TmMn9Ag2 (P63/mmc)

The starting structure is that of Mg2HoCu9 (P63/mmc), with Ho replaced by Tm, Cu replaced by Mn, and Mg replaced by Ag.

Method
VASP relaxed the atoms and the lattice in PBE, with PBE PAW potentials (Mn_pv, Ag, Tm_3), a 520 eV cutoff, Gaussian smearing of 0.1 eV and 6×6×2 k-points along the computed cell's own vectors. The spins are collinear and spin–orbit coupling is left out, so no moment has an orbital part. An atom's moment is the part within a sphere round it, so the atoms' moments needn't add up to the cell's. In a test, such moments on V to Ni lay typically 0.2 to 0.4 μB from measured ordered moments.

Computing times, on virtual CPUs of a shared Intel Xeon server
Method | k-points | Work | Runs | Total CPU time
PBE (VASP) | 6×6×2 | 1 cell of 24 atoms, relaxed | 4 | 9.7 h
A total includes any relaxation, mostly from another method's geometry, and further runs for band edges, spin states, other properties or references, whose cells and meshes can differ.

The 4f electrons of Tm are frozen in the core, as in Tm³⁺, so no computed moment includes theirs. By Hund's rules the free ion has 7 μB, from spin and orbit together, and a crystal's field can lower that. The PBE formation energy is against the pure elements, each relaxed by the same method, and has no fitted corrections. In a test on known compounds, such values lay typically 0.05 eV per atom from measured enthalpies, and over 0.18 in one case of ten.

Structure
The crystal is hexagonal (P63/mmc). Its 24-atom cell in POSCAR format:
TmMn9Ag2
1.0
5.0004 0 0
-2.5002 4.3305 0
0 0 15.7835
Mn Ag Tm
18 4 2
Direct
0.6667 0.3333 0.75
0.3333 0.6667 0.25
0.8293 0.6587 0.8772
0.3413 0.1707 0.8772
0 0 0.25
0 0 0.75
0 0 0.5
0 0 0
0.3413 0.1707 0.6228
0.1707 0.3413 0.1228
0.1707 0.8293 0.1228
0.8293 0.1707 0.6228
0.8293 0.6587 0.6228
0.6587 0.8293 0.3772
0.1707 0.3413 0.3772
0.6587 0.8293 0.1228
0.1707 0.8293 0.3772
0.8293 0.1707 0.8772
0.3333 0.6667 0.9625
0.6667 0.3333 0.4625
0.3333 0.6667 0.5375
0.6667 0.3333 0.0375
0.3333 0.6667 0.75
0.6667 0.3333 0.25

Spin moments in μB, without the 4f electrons of Tm, in the same order of atoms:
PBE: −2.41 −2.41 2.06 2.06 −2.50 −2.50 −2.70 −2.70 2.06 2.06 2.06 2.06 2.06 2.06 2.06 2.06 2.06 2.06 0.02 0.02 0.02 0.02 −0.15 −0.15

Results
Net spin moment of the 24-atom cell, without the 4f electrons of Tm: PBE gives 9.76 μB
Formation energy: PBE gives 0.215 eV/atom
Volume: PBE gives 14.24 Å³ per atom

In PBE the state given has antiparallel spins that don't cancel, and no gap or one of under 0.1 eV. Its spins started with sizes of 4 μB on Mn. The crystal was relaxed from a start with parallel spins. No other order was tried, so the true one is left open. The relaxation kept the symmetry of the atoms and their starting spins. Any distortions of under 0.02 Å were then averaged out.

As the formation energy is positive, the crystal is unstable against its elements in this method.